Relaxed structures: CdZn2S3

In CdZn2S3, one Cd atom in 5 was replaced by In or Au. All runs used one cell of 30 atoms, in which the atoms and the lattice relaxed.

In substituting for Cd in CdZn2S3 (I-4m2), 1 in 5, relaxed in PBE (VASP):
{"group": "I-4", "cell": {"a": 8.854, "c": 17.083}, "sites": [["Cd", "8g", 0.0978, 0.2995, 0.5004], ["In", "2a", 0, 0, 0], ["S", "2c", 0, 0.5, 0.25], ["S", "4f", 0, 0.5, 0.595], ["S", "8g", 0.099, 0.8004, 0.7504], ["S", "8g", 0.1004, 0.801, 0.4052], ["S", "8g", 0.1014, 0.7956, 0.0966], ["Zn", "4e", 0, 0, 0.3278], ["Zn", "8g", 0.1005, 0.302, 0.827], ["Zn", "8g", 0.1026, 0.3015, 0.1729]]}

Au substituting for Cd in CdZn2S3 (I-4m2), 1 in 5, spin-polarized, relaxed in PBE (VASP):
{"group": "I-4", "cell": {"a": 8.755, "c": 17.076}, "sites": [["Au", "2a", 0, 0, 0], ["Cd", "8g", 0.1076, 0.3021, 0.4996], ["S", "2c", 0, 0.5, 0.25], ["S", "4f", 0, 0.5, 0.5941], ["S", "8g", 0.0964, 0.8072, 0.095], ["S", "8g", 0.0977, 0.7979, 0.406], ["S", "8g", 0.1005, 0.7995, 0.7491], ["Zn", "4e", 0, 0, 0.3289], ["Zn", "8g", 0.0987, 0.2992, 0.8283], ["Zn", "8g", 0.0999, 0.2991, 0.1721]]}
